Magnetic moments of Ta3V3Ga5 (P63/mmc)

The starting structure is that of Ta6Ga5 (P63/mmc), with the Ta on one of its sites replaced by V.

VASP relaxed the atoms and the lattice in PBE, with PBE PAW potentials (V_pv, Ga_d, Ta_pv), a 520 eV cutoff, Gaussian smearing of 0.1 eV and 4×4×5 k-points along the computed cell's own vectors. The spins are collinear and spin–orbit coupling is left out, so no moment has an orbital part. An atom's moment is the part within a sphere round it, so the atoms' moments needn't add up to the cell's.

Computing times, on virtual CPUs of a shared Intel Xeon server
Method | k-points | Work | Runs | Total CPU time
PBE (VASP) | 4×4×5 | 1 cell of 22 atoms, relaxed | 4 | 4.8 h
A total includes any relaxation, mostly from another method's geometry, and further runs for band edges, spin states, other properties or references, whose cells and meshes can differ.

A machine-learned potential finds that the relaxed structure, once disturbed, distorts and gains about 17 meV per atom or more. The PBE formation energy is against the pure elements, each relaxed by the same method, and has no fitted corrections. In a test on known compounds, such values lay typically 0.05 eV per atom from measured enthalpies, and over 0.18 in one case of ten. It doesn't show whether the crystal is stable against other compounds.

The crystal is hexagonal (P63/mmc). Its 22-atom cell in extended XYZ format, in Å:
22
Lattice="8.7117 0 0 -4.3558 7.5445 0 0 0 5.4247" pbc="T T T"
V 4.356 5.184 4.069
V 2.045 1.18 4.069
V 6.667 1.18 4.069
V 0 2.361 1.356
V 2.311 6.364 1.356
V -2.311 6.364 1.356
Ga 0 0 0
Ga 0 0 2.712
Ga 4.356 2.515 4.069
Ga 0 5.03 1.356
Ga 0 2.893 4.069
Ga 1.85 6.098 4.069
Ga -1.85 6.098 4.069
Ga 4.356 4.651 1.356
Ga 2.506 1.447 1.356
Ga 6.206 1.447 1.356
Ta 4.356 0 0
Ta -2.178 3.772 0
Ta 2.178 3.772 0
Ta 4.356 0 2.712
Ta -2.178 3.772 2.712
Ta 2.178 3.772 2.712

Spin moments in μB, in the same order of atoms:
PBE: 0.00 0.00 0.00 0.00 0.00 0.00 0.00 0.00 0.00 0.00 0.00 0.00 0.00 0.00 0.00 0.00 0.00 0.00 0.00 0.00 0.00 0.00

Net spin moment of the 22-atom cell: PBE gives 0.00 μB
Formation energy: PBE gives −0.122 eV/atom
Volume: PBE gives 16.21 Å³ per atom

In PBE the state given has no atom with a moment of 0.1 μB or more, and no gap or one of under 0.1 eV. Its spins started with sizes of 2.5 μB on V. The crystal was first relaxed from a start with parallel spins, and two other patterns of signs were then tried at that geometry. Both ended with much the same moments as the first. An order that wasn't tried may lie lower. The relaxation kept the symmetry of the atoms and their starting spins. Any distortions of under 0.02 Å were then averaged out.